Relaxed structures from a DFT study of Pt on Al's site in AlN (P63mc); Pt relaxed off the site

They can include metastable forms, forms that only their symmetry keeps from distorting, and reference structures, such as a clean host or a free molecule. Many lattices were held, and may come from another functional.

A supercell with the defect (35 Al, 36 N and 1 Pt atoms, charge -3), relaxed in r2SCAN:
72
Lattice="9.3154 0 0 4.6577 8.0673 0 0 0 9.952" pbc="T T T"
Al 6.312 1.795 0.033
Al 7.796 4.435 0.004
Al 4.66 4.483 0
Al 6.187 7.223 0.004
Al 12.473 7.258 0.033
Pt 8.941 1.577 0.375
N 3.102 1.788 1.908
N 4.649 4.477 1.904
N 7.75 4.486 1.924
N 10.862 4.482 1.908
N 6.208 7.158 1.924
N 9.3 7.162 1.91
N 6.145 1.794 1.962
N 12.389 7.114 1.962
Al 7.779 0.906 2.42
Al 1.588 0.875 2.529
Al 4.634 0.885 2.493
N 9.396 1.839 2.457
Al 3.088 3.576 2.482
Al 6.202 3.579 2.488
Al 9.315 3.627 2.529
Al 4.648 6.271 2.488
Al 7.752 6.268 2.489
Al 10.846 6.26 2.493
N 1.622 0.85 4.442
N 4.64 0.877 4.389
N 7.712 0.867 4.397
N 3.101 3.583 4.386
N 6.202 3.598 4.381
N 9.31 3.669 4.442
N 4.665 6.261 4.381
N 7.762 6.274 4.394
N 10.843 6.269 4.389
Al 9.323 1.797 4.799
Al 6.191 1.79 4.937
Al 12.409 7.156 4.937
Al 3.117 1.787 5.006
Al 4.652 4.479 4.987
Al 7.751 4.495 5.001
Al 10.869 4.495 5.005
Al 6.215 7.154 5.001
Al 9.307 7.166 5.008
N 6.174 1.82 6.805
N 9.327 1.799 6.762
N 12.426 7.126 6.805
N 3.127 1.809 6.876
N 4.654 4.48 6.879
N 7.739 4.491 6.874
N 10.892 4.493 6.876
N 6.206 7.145 6.874
N 9.316 7.171 6.911
Al 7.763 0.897 7.308
Al 1.539 0.906 7.465
Al 4.673 0.913 7.518
Al 3.103 3.584 7.488
Al 6.209 3.576 7.474
Al 9.317 3.569 7.464
Al 4.65 6.278 7.474
Al 7.753 6.269 7.529
Al 10.89 6.28 7.519
N 7.495 0.742 9.066
N 1.735 0.811 9.263
N 9.333 3.786 9.263
N 4.683 0.925 9.408
N 3.114 3.591 9.379
N 6.199 3.594 9.364
N 4.659 6.26 9.365
N 7.746 6.265 9.412
N 10.905 6.282 9.408
Al 3.091 1.779 9.946
Al 10.849 4.477 9.946
Al 9.323 7.176 9.946

A supercell with the defect (95 Al, 96 N and 1 Pt atoms, charge -3), relaxed in r2SCAN:
192
Lattice="12.4205 0 0 6.2102 10.7565 0 0 0 14.928" pbc="T T T"
Al 3.09 1.786 0
Al 6.226 1.795 0.018
Al 9.406 1.802 0.047
Al 10.897 4.431 0.017
Al 4.656 4.481 0.011
Al 7.773 4.478 0.009
Al 13.96 4.473 0.001
Al 6.212 7.182 0.009
Al 9.314 7.17 0.013
Al 12.421 7.156 0.002
Al 15.535 7.183 0.018
Al 7.734 9.91 0.016
Al 10.856 9.868 0.002
Al 14 9.876 0.007
Al 17.132 9.934 0.047
Pt 12.055 1.585 0.395
N 3.126 1.792 1.913
N 6.198 1.796 1.922
N 4.656 4.481 1.916
N 7.758 4.485 1.915
N 10.854 4.497 1.935
N 13.983 4.5 1.913
N 6.211 7.165 1.915
N 9.309 7.167 1.919
N 12.416 7.168 1.913
N 15.522 7.158 1.922
N 7.77 9.841 1.934
N 10.863 9.858 1.913
N 13.961 9.853 1.92
N 9.243 1.798 1.968
N 17.047 9.796 1.967
Al 10.882 0.905 2.426
Al 1.599 0.877 2.528
Al 4.657 0.897 2.492
Al 7.74 0.89 2.51
N 12.506 1.842 2.488
Al 3.092 3.578 2.492
Al 6.21 3.584 2.493
Al 9.315 3.577 2.505
Al 12.427 3.635 2.528
Al 4.656 6.275 2.493
Al 7.76 6.273 2.494
Al 10.86 6.276 2.494
Al 13.973 6.274 2.492
Al 15.509 8.948 2.51
Al 6.203 8.967 2.505
Al 9.313 8.956 2.494
Al 12.414 8.96 2.487
N 4.67 0.893 4.399
N 7.74 0.887 4.414
N 10.814 0.865 4.41
N 3.107 3.587 4.402
N 6.209 3.587 4.398
N 9.31 3.594 4.412
N 4.658 6.273 4.398
N 7.761 6.274 4.399
N 10.861 6.291 4.401
N 13.976 6.287 4.399
N 9.326 8.95 4.401
N 15.506 8.949 4.414
N 6.215 8.955 4.412
N 12.415 8.96 4.394
N 1.633 0.85 4.457
N 12.42 3.679 4.457
Al 12.426 1.796 4.762
Al 3.124 1.79 4.997
Al 6.207 1.792 4.985
Al 9.308 1.783 4.965
Al 4.657 4.481 4.979
Al 7.759 4.482 4.981
Al 10.86 4.501 4.994
Al 13.98 4.499 4.997
Al 6.209 7.168 4.981
Al 9.314 7.17 4.984
Al 12.418 7.171 4.981
Al 15.524 7.169 4.985
Al 7.776 9.843 4.994
Al 10.867 9.858 4.981
Al 13.964 9.855 4.984
Al 17.067 9.859 4.965
N 12.424 1.795 6.796
N 3.124 1.801 6.89
N 6.206 1.797 6.883
N 9.302 1.797 6.873
N 4.663 4.485 6.879
N 7.753 4.486 6.879
N 10.855 4.496 6.887
N 13.99 4.494 6.89
N 6.209 7.16 6.878
N 9.313 7.17 6.884
N 12.42 7.173 6.883
N 15.527 7.165 6.883
N 7.769 9.842 6.887
N 17.075 9.846 6.873
N 10.87 9.858 6.883
N 13.965 9.855 6.881
Al 1.541 0.904 7.413
Al 10.884 0.906 7.404
Al 12.422 3.571 7.413
Al 4.661 0.895 7.478
Al 7.76 0.894 7.459
Al 3.112 3.589 7.47
Al 6.21 3.586 7.474
Al 9.311 3.589 7.453
Al 4.658 6.274 7.474
Al 7.763 6.275 7.474
Al 10.868 6.278 7.477
Al 13.974 6.278 7.477
Al 6.211 8.958 7.453
Al 9.318 8.962 7.477
Al 12.42 8.963 7.482
Al 15.523 8.962 7.459
N 1.559 0.897 9.319
N 7.754 0.89 9.348
N 10.871 0.898 9.315
N 9.309 3.598 9.336
N 12.424 3.591 9.319
N 6.218 8.953 9.336
N 15.516 8.959 9.348
N 4.666 0.892 9.368
N 3.115 3.591 9.355
N 6.212 3.586 9.37
N 4.659 6.276 9.37
N 7.766 6.277 9.369
N 10.871 6.284 9.367
N 13.973 6.284 9.368
N 9.325 8.962 9.367
N 12.422 8.965 9.38
Al 3.103 1.793 9.943
Al 9.312 1.8 9.908
Al 12.429 1.797 9.917
Al 10.871 4.478 9.939
Al 13.972 4.479 9.943
Al 7.761 9.865 9.939
Al 17.082 9.853 9.908
Al 6.215 1.789 9.971
Al 4.658 4.482 9.969
Al 7.767 4.482 9.964
Al 6.212 7.175 9.964
Al 9.319 7.173 9.975
Al 12.421 7.17 9.978
Al 15.525 7.176 9.971
Al 10.868 9.861 9.978
Al 13.979 9.864 9.972
N 3.117 1.804 11.819
N 9.293 1.816 11.772
N 12.429 1.797 11.791
N 10.858 4.482 11.816
N 13.989 4.486 11.819
N 17.087 9.829 11.772
N 7.758 9.851 11.816
N 6.216 1.792 11.862
N 4.663 4.485 11.86
N 7.761 4.486 11.855
N 6.213 7.167 11.855
N 9.318 7.172 11.865
N 12.421 7.17 11.871
N 15.528 7.176 11.862
N 10.868 9.861 11.871
N 13.984 9.866 11.868
Al 10.862 0.893 12.334
Al 3.098 3.581 12.447
Al 9.326 3.577 12.441
Al 6.208 8.977 12.441
Al 1.549 0.902 12.46
Al 4.649 0.906 12.468
Al 7.792 0.912 12.479
Al 6.214 3.584 12.458
Al 12.423 3.58 12.46
Al 4.659 6.279 12.458
Al 7.766 6.276 12.458
Al 10.87 6.254 12.475
Al 13.977 6.262 12.468
Al 9.299 8.976 12.475
Al 12.428 8.968 12.47
Al 15.554 8.981 12.479
N 10.584 0.732 14.084
N 1.755 0.799 14.248
N 12.438 3.81 14.248
N 3.12 3.594 14.344
N 9.303 3.598 14.334
N 6.215 8.948 14.334
N 4.693 0.91 14.358
N 7.759 0.919 14.371
N 6.213 3.594 14.355
N 4.666 6.273 14.355
N 7.758 6.272 14.353
N 10.849 6.282 14.366
N 14.002 6.299 14.358
N 9.313 8.944 14.366
N 15.543 8.949 14.37
N 12.427 8.967 14.362

A supercell with the defect (35 Al, 36 N and 1 Pt atoms, charge -3), relaxed in HSE06 with r2SCAN's correction to the forces for the k-mesh:
72
Lattice="9.3133 0 0 4.6567 8.0656 0 0 0 9.9491" pbc="T T T"
Al 6.309 1.795 0.027
Al 7.799 4.435 0.001
Al 6.189 7.225 0.001
Al 12.47 7.255 0.027
Pt 8.961 1.59 0.367
N 3.105 1.788 1.905
N 4.651 4.477 1.901
N 7.751 4.486 1.921
N 10.863 4.483 1.905
N 6.209 7.157 1.921
N 9.3 7.161 1.907
N 6.149 1.793 1.954
N 12.389 7.116 1.953
Al 7.785 0.91 2.416
N 9.395 1.839 2.446
Al 1.591 0.879 2.524
Al 4.639 0.887 2.488
Al 3.092 3.577 2.478
Al 6.207 3.579 2.483
Al 9.318 3.627 2.524
Al 4.651 6.274 2.483
Al 7.755 6.269 2.485
Al 10.849 6.262 2.488
N 1.628 0.855 4.438
N 4.647 0.883 4.386
N 7.717 0.872 4.392
N 3.108 3.588 4.382
N 6.207 3.601 4.377
N 9.315 3.672 4.438
N 4.67 6.265 4.377
N 7.768 6.278 4.39
N 10.849 6.273 4.385
Al 9.325 1.799 4.799
Al 6.196 1.792 4.936
Al 12.411 7.159 4.936
Al 3.121 1.79 5.001
Al 4.656 4.481 4.981
Al 7.754 4.496 4.997
Al 10.871 4.497 5.001
Al 6.219 7.156 4.997
Al 9.31 7.168 5.003
N 6.175 1.819 6.804
N 9.326 1.799 6.758
N 12.425 7.126 6.804
N 3.128 1.809 6.871
N 4.655 4.479 6.874
N 7.738 4.49 6.869
N 10.892 4.492 6.871
N 6.206 7.144 6.869
N 9.315 7.17 6.906
Al 7.766 0.899 7.316
Al 1.542 0.908 7.459
Al 4.675 0.914 7.513
Al 3.106 3.586 7.483
Al 6.212 3.578 7.469
Al 9.319 3.57 7.459
Al 4.653 6.279 7.469
Al 7.755 6.269 7.524
Al 10.891 6.28 7.513
N 7.507 0.75 9.075
N 1.739 0.815 9.257
N 9.337 3.788 9.257
N 4.685 0.928 9.401
N 3.12 3.594 9.374
N 6.203 3.598 9.359
N 4.664 6.263 9.359
N 7.75 6.267 9.407
N 10.907 6.284 9.401
Al 3.092 1.781 9.94
Al 4.662 4.484 9.947
Al 10.849 4.476 9.94
Al 9.324 7.176 9.94

A supercell with the defect (35 Al, 36 N and 1 Pt atoms, charge -3), relaxed in PBEsol with r2SCAN's correction to the forces for the k-mesh:
72
Lattice="9.3391 0 0 4.6695 8.0879 0 0 0 9.9644" pbc="T T T"
Al 6.334 1.804 0.03
Al 7.821 4.443 0.003
Al 6.202 7.247 0.003
Al 12.512 7.28 0.03
Pt 9.006 1.605 0.376
N 3.113 1.792 1.906
N 4.662 4.488 1.905
N 7.769 4.5 1.924
N 10.892 4.494 1.906
N 6.226 7.173 1.925
N 9.325 7.18 1.91
N 6.166 1.797 1.958
N 12.422 7.136 1.958
Al 7.801 0.909 2.422
Al 1.594 0.878 2.519
Al 4.65 0.888 2.491
N 9.415 1.84 2.464
Al 3.099 3.586 2.481
Al 6.223 3.59 2.487
Al 9.34 3.638 2.519
Al 4.664 6.29 2.487
Al 7.776 6.287 2.489
Al 10.877 6.278 2.491
N 1.634 0.856 4.441
N 4.659 0.884 4.393
N 7.736 0.873 4.399
N 3.115 3.597 4.389
N 6.224 3.611 4.385
N 9.34 3.685 4.441
N 4.682 6.282 4.385
N 7.789 6.295 4.397
N 10.877 6.29 4.392
Al 9.351 1.804 4.791
Al 6.211 1.797 4.942
Al 12.444 7.177 4.942
Al 3.129 1.794 5.007
Al 4.668 4.493 4.989
Al 7.774 4.509 5.003
Al 10.9 4.509 5.007
Al 6.235 7.175 5.003
Al 9.335 7.187 5.012
N 6.192 1.822 6.816
N 9.353 1.804 6.757
N 12.458 7.146 6.816
N 3.136 1.813 6.883
N 4.667 4.491 6.886
N 7.759 4.502 6.881
N 10.92 4.504 6.884
N 6.223 7.163 6.881
N 9.34 7.189 6.92
Al 7.792 0.904 7.319
Al 1.543 0.911 7.464
Al 4.688 0.916 7.526
Al 3.114 3.595 7.494
Al 6.228 3.587 7.481
Al 9.344 3.576 7.464
Al 4.665 6.296 7.481
Al 7.776 6.286 7.538
Al 10.92 6.297 7.526
N 7.551 0.766 9.093
N 1.733 0.825 9.272
N 9.363 3.786 9.273
N 4.704 0.933 9.42
N 3.129 3.605 9.389
N 6.22 3.608 9.375
N 4.678 6.28 9.375
N 7.771 6.285 9.426
N 10.942 6.305 9.42
Al 3.1 1.788 9.955
Al 4.676 4.497 9.962
Al 10.881 4.487 9.955
Al 9.351 7.196 9.955
